Relaxed structures: GaAlN2

In GaAlN2, every Al atom was replaced by Sc, Y or In. Each began in the structure of GaAlN2, and the atoms and the lattice relaxed within its symmetry.

GaInN2 (P-6m2), unstable to distortion according to a learned potential, relaxed in PBEsol (VASP):
{"group": "P-6m2", "cell": {"a": 3.564, "c": 4.764}, "sites": [["Ga", "1d", "1/3", "2/3", 0.5], ["In", "1a", 0, 0, 0], ["N", "1b", 0, 0, 0.5], ["N", "1c", "1/3", "2/3", 0]]}

GaScN2 (P-6m2), held on the lattice of GaAlN2, relaxed in PBEsol (VASP):
{"group": "P-6m2", "cell": {"a": 3.305, "c": 4.428}, "sites": [["Ga", "1d", "1/3", "2/3", 0.5], ["N", "1b", 0, 0, 0.5], ["N", "1c", "1/3", "2/3", 0], ["Sc", "1a", 0, 0, 0]]}
